Relaxed structures: ScInAl2O6

Biaxial strain was applied to ScInAl2O6 in the (11-20) plane. Positive strain is tensile. The atoms and the rest of the lattice relaxed, so that the only stress is the imposed one.

ScInAl2O6 (R3), -2% biaxial strain in the (11-20) plane, relaxed in PBEsol:
10
Lattice="3.7545 -2.5999 2.5896 0.2876 -5.1987 0.0012 3.754 -2.5987 -2.5876" pbc="T T T"
O 3.153 -4.269 -2.009
O 5.469 -5.293 -1.094
O 3.299 -6.901 -0.53
In 6.797 -9.082 0.023
Al 5.08 -6.76 0.002
Sc 2.861 -3.836 -0.014
Al 1.157 -1.53 -0.001
O 4.551 -3.238 0.966
O 1.859 -5.248 1.052
O 4.754 -5.83 1.621

ScInAl2O6 (R3), -1% biaxial strain in the (11-20) plane, relaxed in PBEsol:
10
Lattice="3.7927 -2.6261 2.571 0.2906 -5.2517 0.0005 3.7925 -2.6256 -2.5701" pbc="T T T"
O 3.188 -4.323 -1.99
O 5.53 -5.348 -1.081
O 3.335 -6.984 -0.531
In 6.858 -9.156 0.011
Al 5.129 -6.832 0.001
Sc 2.885 -3.858 -0.007
Al 1.166 -1.548 -0.001
O 1.886 -5.304 1.039
O 4.598 -3.273 0.956
O 4.803 -5.892 1.611

ScInAl2O6 (R3), +1% biaxial strain in the (11-20) plane, relaxed in PBEsol:
10
Lattice="3.869 -2.6786 2.5343 0.2965 -5.3578 -0.0006 3.8694 -2.6792 -2.5354" pbc="T T T"
O 3.258 -4.427 -1.954
O 5.65 -5.456 -1.056
O 3.409 -7.147 -0.533
In 6.984 -9.305 -0.01
Al 5.225 -6.977 -0.002
Sc 2.934 -3.901 0.007
Al 1.182 -1.586 0.001
O 4.692 -3.346 0.936
O 1.938 -5.413 1.013
O 4.902 -6.019 1.591

ScInAl2O6 (R3), +2% biaxial strain in the (11-20) plane, relaxed in PBEsol:
10
Lattice="3.9071 -2.7049 2.5158 0.2994 -5.4109 -0.0012 3.9079 -2.706 -2.5181" pbc="T T T"
O 3.294 -4.478 -1.937
O 5.71 -5.509 -1.045
O 3.447 -7.228 -0.534
In 7.049 -9.381 -0.019
Al 5.271 -7.05 -0.003
Sc 2.959 -3.924 0.013
Al 1.189 -1.605 0.003
O 4.738 -3.384 0.925
O 1.963 -5.466 0.999
O 4.951 -6.084 1.581

ScInAl2O6 (R3), +2% biaxial strain in the (11-20) plane, other dimensions held, relaxed in PBEsol:
10
Lattice="3.9075 -2.7054 2.5527 0.2994 -5.4109 0 3.9075 -2.7054 -2.5527" pbc="T T T"
O 3.294 -4.478 -1.959
O 5.717 -5.51 -1.061
O 3.446 -7.226 -0.545
In 7.043 -9.382 -0.009
Al 5.273 -7.044 -0.001
Sc 2.953 -3.926 0.008
Al 1.19 -1.598 0.002
O 4.737 -3.389 0.939
O 1.968 -5.467 1.019
O 4.95 -6.089 1.608
